Tetragonal Hf3AuCu2 from first principles

This crystal was derived from Hf3RhCu2 (P4/mmm) by replacing Rh by Au.

Method
The geometry is from r2SCAN (our DFT code, 500 eV cutoff) under symmetry constraints. Values from the hybrid HSE06 (our DFT code) follow a separate relaxation.

Computing times, on virtual CPUs of a shared AMD EPYC server
Method | k-points | One run
r2SCAN (our DFT code) | 12×12×4 | 57 s on 1 CPU
r2SCAN+SOC (our DFT code) | 12×12×4 | 79 s on 2 CPUs
TM (VASP) | 12×12×4 | not given
HSE06 (our DFT code) | 10×10×3 | 50 s on 6 CPUs
One run is the wall time to compute the 6-atom cell from scratch, at fixed geometry with those k-points, plus any analysis of its bands, orbitals and charges, which differs between methods.

The plasma energy is the unscreened one, from the bands' slopes on the Fermi surface, which was sampled on a fine grid of its own, and not on the k-mesh. It is not the plasmon's energy, which is shifted by transitions between bands. Among metals that have been measured, Drude fits to optical data mostly come within 10% of such values for simple and noble metals. They are up to about 40% lower for transition metals and their compounds, and lower still for strongly correlated ones. The mean over directions is a root mean square. Spin-orbit coupling can matter with Au and Hf: in tests on metals with 5d elements, it lowered the plasma energy by 5% typically and 17% at most. The product ρλ of resistivity and mean free path follows from the Fermi surface alone, which was sampled on a fine grid of its own, and not on the k-mesh. It assumes one mean free path λ for all electrons, and gives neither ρ nor λ by itself. The smaller it is, the less resistivity a thin film's or wire's surfaces add. As a guide to real films it is rough: among metals that have been measured, fits to resistivity against thickness match it for some, and are larger for most, at times tenfold. The mean over directions is a harmonic one, and can be far from the value in any one direction: here the values in the basal plane and along c differ by a factor of up to 2.2. Spin-orbit coupling can matter with Au and Hf: in tests on W and Pt, it raised ρλ by 10 to 25%. HSE06 tends to make a metal's bands too wide and its moments too large, so a GGA is often nearer to measurement.

Structure
The crystal is tetragonal (P4/mmm). Its primitive cell in extended XYZ format, in Å:
6
Lattice="3.2504 0 0 0 3.2504 0 0 0 9.9653" pbc="T T T"
Cu 1.625 1.625 1.488
Cu 1.625 1.625 8.477
Au 1.625 1.625 4.983
Hf 0 0 0
Hf 0 0 3.158
Hf 0 0 6.807

Properties
Formation energy (eV/atom): r2SCAN gives −0.210, HSE06 gives −0.161
Volume per atom (Å³): r2SCAN gives 17.55, HSE06 gives 17.86
Drude plasma energy (mean over directions), in eV: r2SCAN gives 3.43
Resistivity times mean free path, ρλ (mean over directions), in 10⁻¹⁶ Ω m²: r2SCAN gives 12.5

It has no band gap in r2SCAN, and the states at the Fermi level are mainly Hf d. It has none in HSE06 either.

Stability
At 0 K, PBEsol in our DFT code finds an imaginary vibration in a supercell of 192 atoms, which may only come from too few k-points.